Crystal record: Rb2AuI3Br2 (P-1)

This crystal was built from K2AuI5 (C2/m) by replacing 40% of the I by Br in an ordered pattern, then replacing K by Rb.

r2SCAN: meta-GGA DFT (VASP), gave the structure
G0W0@r2SCAN: many-body GW (VASP), at the r2SCAN geometry
PBEsol: plane-wave DFT (VASP), relaxed for itself

Computing times, on virtual CPUs of a shared Intel Xeon server
Method | k-points | One run
r2SCAN (VASP) | 4×4×4 | not given
r2SCAN (GPAW) | 4×4×4 | 8.9 min on 4 CPUs
PBEsol (VASP) | 4×4×4 | not given
HSE06 (VASP) | 3×3×3 | not given
LC-ωPBE (VASP) | 2×2×2 | not given
G0W0@r2SCAN (VASP) | 2×2×2 | not given
evGW0@r2SCAN (VASP) | 2×2×2 | not given
One run is the wall time to compute the 8-atom cell from scratch, at fixed geometry with those k-points, plus any analysis of its bands, orbitals and charges, which differs between methods. Semilocal runs correct the energies, forces and stresses of HSE06 (VASP) for a coarse k-mesh, and a single run's time leaves them out.

The G0W0@r2SCAN gap is rough, as its basis and k-mesh aren't fully converged. Spin-orbit coupling is left out of the properties listed below, though the crystal holds I. The formation energy's elemental references include the Br2 molecule and the I2 molecule.

The crystal is triclinic, P-1 (No. 2), with a = 6.947 Å, b = 7.379 Å, c = 7.785 Å, α = 106.6°, β = 114.6°, γ = 98.4°. Its sites are Rb 2i (0.405, 0.233, 0.697); I 1g (0, 1/2, 1/2), 2i (0.435, 0.217, 0.215); Br 2i (0.065, 0.815, 0.228); Au 1a (0, 0, 0).

Property | Method and value
Band gap (eV) | r2SCAN gives 0.46, G0W0@r2SCAN gives 1.02, PBEsol gives 0.29
Formation energy (eV/atom) | r2SCAN gives −1.137, PBEsol gives −1.035
Volume per atom (Å³) | r2SCAN gives 41.39, PBEsol gives 39.73

In r2SCAN the gap is nearly direct; the valence edge is mainly I p; the conduction edge is mainly Au d, I p and Br p. The self-consistent evGW0@r2SCAN in the program VASP gives a band gap of 1.13 eV. LC-ωPBE typically makes a semiconductor's gap 4.5 eV too wide. The hybrid LC-ωPBE in the program VASP disagrees on the band gap, giving 4.52 eV. The machine-learned potential PET-MAD-S 1.6 has no result, as it relaxes the parent to another structure.